Relaxed structures: MgPtTe

In MgPtTe, one Te atom in 8 was replaced by Se or I. All runs used one cell of 24 atoms, in which the atoms and the lattice relaxed.

MgPtTe (F-43m), relaxed in r2SCAN (VASP):
{"group": "F-43m", "cell": {"a": 6.35}, "sites": [["Mg", "4a", 0, 0, 0], ["Pt", "4d", 0.25, 0.25, 0.75], ["Te", "4b", 0, 0, 0.5]]}

Se substituting for Te in MgPtTe (F-43m), 1 in 8, relaxed in r2SCAN (VASP):
{"group": "F-43m", "cell": {"a": 12.652}, "sites": [["Mg", "4a", 0, 0, 0], ["Mg", "4b", 0, 0, 0.5], ["Mg", "24g", 0.004, 0.25, 0.75], ["Pt", "16e", 0.1232, 0.1232, 0.6232], ["Pt", "16e", 0.1251, 0.1251, 0.1251], ["Se", "4d", 0.25, 0.25, 0.75], ["Te", "4c", 0.25, 0.25, 0.25], ["Te", "24f", 0, 0, 0.2495]]}

Se substituting for Te in MgPtTe (F-43m), 1 in 8, relaxed in PBEsol (Quantum ESPRESSO):
{"group": "F-43m", "cell": {"a": 12.627}, "sites": [["Mg", "4a", 0, 0, 0], ["Mg", "4b", 0, 0, 0.5], ["Mg", "24g", 0.0038, 0.25, 0.75], ["Pt", "16e", 0.1247, 0.1247, 0.6247], ["Pt", "16e", 0.1252, 0.1252, 0.1252], ["Se", "4d", 0.25, 0.25, 0.75], ["Te", "4c", 0.25, 0.25, 0.25], ["Te", "24f", 0, 0, 0.2497]]}

I substituting for Te in MgPtTe (F-43m), 1 in 8, relaxed in r2SCAN (VASP):
{"group": "F-43m", "cell": {"a": 12.76}, "sites": [["I", "4d", 0.25, 0.25, 0.75], ["Mg", "4a", 0, 0, 0], ["Mg", "4b", 0, 0, 0.5], ["Mg", "24g", 0.003, 0.25, 0.25], ["Pt", "16e", 0.1199, 0.1199, 0.6199], ["Pt", "16e", 0.1246, 0.1246, 0.1246], ["Te", "4c", 0.25, 0.25, 0.25], ["Te", "24f", 0, 0, 0.2491]]}

I substituting for Te in MgPtTe (F-43m), 1 in 8, relaxed in PBEsol (Quantum ESPRESSO):
{"group": "F-43m", "cell": {"a": 12.724}, "sites": [["I", "4d", 0.25, 0.25, 0.75], ["Mg", "4a", 0, 0, 0], ["Mg", "4b", 0, 0, 0.5], ["Mg", "24g", 0.002, 0.25, 0.25], ["Pt", "16e", 0.1213, 0.1213, 0.6213], ["Pt", "16e", 0.1249, 0.1249, 0.1249], ["Te", "4c", 0.25, 0.25, 0.25], ["Te", "24f", 0, 0, 0.2491]]}
